Crystal record: TaMo5Pt2 (P-4m2)

TaMo5Pt2 was derived from NbMo5Pt2 (P-4m2; itself made from Mo3Pt by substitution) by replacing Nb by Ta.

How was it computed?
We optimised the atoms and lattice with plane-wave r2SCAN in our DFT code, keeping the symmetry. For comparison we relaxed it with PBEsol (our DFT code) and the machine-learned potential PET-OMat-S.

Computing times, on virtual CPUs of a shared Intel Xeon (Granite Rapids) server
Method | k-points | One run
r2SCAN (our DFT code) | 7×7×7 | 2.2 min on 1 CPU
r2SCAN (VASP) | 7×7×7 | not given
PBEsol (our DFT code) | 7×7×7 | 73 s on 1 CPU
r2SCAN+rVV10 (VASP) | 7×7×7 | not given
PET-OMat-S | n/a | under 1 s on 1 CPU
One run is the wall time to compute the 8-atom cell from scratch, at fixed geometry with those k-points, plus any analysis of its bands, orbitals and charges, which differs between methods.

The density of states is a broadened average over interpolated bands, and can be 20% or more from the value at the Fermi level itself.

Where are the atoms?
The crystal is tetragonal, P-4m2 (No. 115), with a = 4.995 Å, c = 5.067 Å. Its sites are Ta 1a (0, 0, 0); Mo 1d (0, 0, 1/2), 4k (1/2, 0.247, 0.268); Pt 2g (0, 1/2, 0.232).

What is known of its stability?
At 0 K, PBEsol finds an imaginary vibration in a supercell of 64 atoms, which may only come from too few k-points.

What does the calculation predict?
Formation energy (eV/atom): r2SCAN gives −0.181, PBEsol gives −0.190, PET-OMat-S gives −0.187
Volume per atom (Å³): r2SCAN gives 15.80, PBEsol gives 15.51, PET-OMat-S gives 15.98
Bulk modulus (GPa): PBEsol gives 277, PET-OMat-S gives 240
Density of states at E_F (states/eV per atom): r2SCAN gives 1.01, PBEsol gives 1.08
Shear modulus (GPa): PBEsol gives 99, PET-OMat-S gives 75
Debye temperature from elasticity (K): PBEsol gives 356, PET-OMat-S gives 313
Highest phonon at Γ (cm⁻¹): PBEsol gives 292, PET-OMat-S gives 268

It has no band gap in r2SCAN, and the states at the Fermi level are mainly Mo d.